Cs2La2SSe3 (P3m1)

The starting structure is a calculated one from the Open Quantum Materials Database.

Structure relaxed by PBEsol in the program VASP. Relaxed separately: the hybrid HSE06 (VASP) and the machine-learned potential SevenNet-l3i5.

Computing times, on virtual CPUs of a shared AMD EPYC server
Method | k-points | One run
PBEsol (VASP) | 6×6×2 | 1.8 min on 1 CPU
r2SCAN (VASP) | 6×6×2 | 3.8 min on 2 CPUs
B3LYP (VASP) | 4×4×1 | 2.4 min on 16 CPUs
HSE06 (VASP) | 4×4×1 | 94 s on 16 CPUs
SevenNet-l3i5 | n/a | under 1 s on 1 CPU
One run is the wall time to compute the 8-atom cell from scratch, at fixed geometry with those k-points, plus any analysis of its bands, orbitals and charges, which differs between methods. Semilocal runs correct the energies, forces and stresses of B3LYP (VASP) and HSE06 (VASP) for a coarse k-mesh, and a single run's time leaves them out.

The formation energy's elemental references include the S8 molecule. The HSE06 k-mesh is coarse, which can put its gap about 0.05 eV off.

data_Cs2La2SSe3
_symmetry_space_group_name_H-M 'P3m1'
_symmetry_Int_Tables_number 156
_cell_length_a 4.386
_cell_length_b 4.386
_cell_length_c 16.292
_cell_angle_alpha 90
_cell_angle_beta 90
_cell_angle_gamma 120
loop_
_atom_site_label
_atom_site_fract_x
_atom_site_fract_y
_atom_site_fract_z
S1 0.3333 0.6667 0.1504
Se1 0 0 0.3373
Se2 0 0 0.6476
Se3 0.3333 0.6667 0.8447
Cs1 0 0 0.9992
Cs2 0.3333 0.6667 0.4916
La1 0.6667 0.3333 0.2379
La2 0.6667 0.3333 0.7458

At 0 K, PBEsol finds no imaginary vibration at the zone centre.

Band gap (eV): PBEsol gives 2.11, HSE06 gives 3.02
Formation energy (eV/atom): PBEsol gives −1.819, HSE06 gives −2.030, SevenNet-l3i5 gives −1.837
Volume per atom (Å³): PBEsol gives 33.94, HSE06 gives 35.26, SevenNet-l3i5 gives 35.96
Bulk modulus (GPa): PBEsol gives 36, SevenNet-l3i5 gives 29
Harmonic-mean electron mass (m_e): PBEsol gives 0.576, HSE06 gives 0.560
Harmonic-mean hole mass (m_e): PBEsol gives 0.86, HSE06 gives 0.82

In PBEsol the gap is indirect; the valence edge is mainly Se p. WC in the program GPAW has no result, as it didn't converge within the allowed steps.